Na2CuBiF6 (P4/mmm)

Na2CuBiF6 was modelled from K2CuBiF6 (P4/mmm; itself made from KCrF3 by substitution) by replacing K by Na.

How was it computed?
PBEsol: plane-wave DFT (GPAW), gave the structure
PET-MAD-S 1.6: machine-learned potential, relaxed for itself

Computing times, on virtual CPUs of a shared server
Method | k-points | One run
PBEsol (GPAW) | 8×8×4 | 2 min on 4 CPUs
PET-MAD-S 1.6 | n/a | under 1 s on 1 CPU
One run is the wall time to compute the 10-atom cell from scratch, at fixed geometry with those k-points, plus any analysis of its bands, orbitals and charges, which differs between methods.

A machine-learned potential finds that this structure, once disturbed, distorts and gains at least 175 meV per atom. The density of states is a broadened average over interpolated bands, and can be 20% or more from the value at the Fermi level itself.

Where are the atoms?
data_Na2CuBiF6
_symmetry_space_group_name_H-M 'P4/mmm'
_symmetry_Int_Tables_number 123
_cell_length_a 4.394
_cell_length_b 4.394
_cell_length_c 9.038
_cell_angle_alpha 90
_cell_angle_beta 90
_cell_angle_gamma 90
loop_
_atom_site_label
_atom_site_fract_x
_atom_site_fract_y
_atom_site_fract_z
F1 0 0 0.2513
F2 0 0.5 0
F3 0 0.5 0.5
Na1 0.5 0.5 0.1493
Cu1 0 0 0
Bi1 0 0 0.5

What does the calculation predict?
Property | Method and value
Formation energy (eV/atom) | PBEsol gives −2.016, PET-MAD-S 1.6 gives −2.243
Volume per atom (Å³) | PBEsol gives 17.45, PET-MAD-S 1.6 gives 17.11
Density of states at E_F (states/eV per atom) | PBEsol gives 0.11

It has no band gap in PBEsol, and the states at the Fermi level are mainly Cu d.

What is known of its stability?
At 0 K, PET-MAD-S 1.6 finds it unstable, with imaginary vibration at the zone centre (down to 107i cm⁻¹).